Trigonal Mg2SrUO6 from first principles

This crystal was modelled from Ba2SrUO6 (R-3) by replacing Ba by Mg.

How was it computed?
Structure relaxed by r2SCAN in our DFT code. Also run on that structure: the hybrid HSE06 (our DFT code). Relaxed separately: PBEsol (our DFT code).

Computing times, on virtual CPUs of a shared AMD EPYC server
Method | k-points | One run
r2SCAN (our DFT code) | 5×5×5 | 22 s on 1 CPU
PBEsol (our DFT code) | 5×5×5 | 8.5 s on 1 CPU
r2SCAN (our DFT code, second run) | 5×5×5 | 24 s on 1 CPU
TASK (VASP) | 5×5×5 | not given
HSE06 (our DFT code) | 3×3×3 | 36 s on 2 CPUs
DD-r2SCANH (VASP) | 3×3×3 | not given
One run is the wall time to compute the 10-atom cell from scratch, at fixed geometry with those k-points, plus any analysis of its bands, orbitals and charges, which differs between methods. One run of DD-r2SCANH (VASP) leaves out the run for its permittivity.

Spin-orbit coupling is left out of the properties listed below, though it is strong in a 5f shell. Spin-orbit coupling splits 5f bands by about 1 eV, so the gaps, masses and densities of states of a method without it are rough.

Where are the atoms?
The crystal is trigonal (R-3). Its primitive cell in extended XYZ format, in Å:
10
Lattice="0 3.2552 -5.0601 2.8191 -1.6276 -5.0601 -2.8191 -1.6276 -5.0601" pbc="T T T"
O -0.64 -1.475 -6.253
O 1.597 0.184 -6.253
O -0.958 1.292 -6.253
O 0.64 1.475 -8.927
O -1.597 -0.184 -8.927
O 0.958 -1.292 -8.927
Sr 0 0 0
Mg 0 0 -10.622
Mg 0 0 -4.558
U 0 0 -7.59

What does the calculation predict?
Property | Method and value
Band gap (eV) | r2SCAN gives 2.47, HSE06 gives 4.08, PBEsol gives 2.31
Formation energy (eV/atom) | r2SCAN gives −3.110, PBEsol gives −2.916
Volume per atom (Å³) | r2SCAN gives 13.93, PBEsol gives 13.82
Mean static permittivity | r2SCAN gives 12.4, PBEsol gives 12.7
Bulk modulus (GPa) | PBEsol gives 122
Mean electronic permittivity | r2SCAN gives 3.70, PBEsol gives 4.00

In r2SCAN the gap is indirect. The hybrid DD-r2SCANH in the program VASP disagrees on the band gap, giving 5.24 eV.

What is known of its stability?
At 0 K, r2SCAN finds no imaginary vibration at the zone centre.